Relaxed structures: WO2Se

In WO2Se, every W atom was replaced by Mo or Te. Each began in the structure of WO2Se, and the atoms and the lattice relaxed within its symmetry.

TeO2Se (P4/mmm), held on the lattice of WO2Se, relaxed in PBE (GPAW):
{"group": "P4/mmm", "cell": {"a": 3.802, "c": 5.065}, "sites": [["O", "2f", 0, 0.5, 0], ["Se", "1b", 0, 0, 0.5], ["Te", "1a", 0, 0, 0]]}
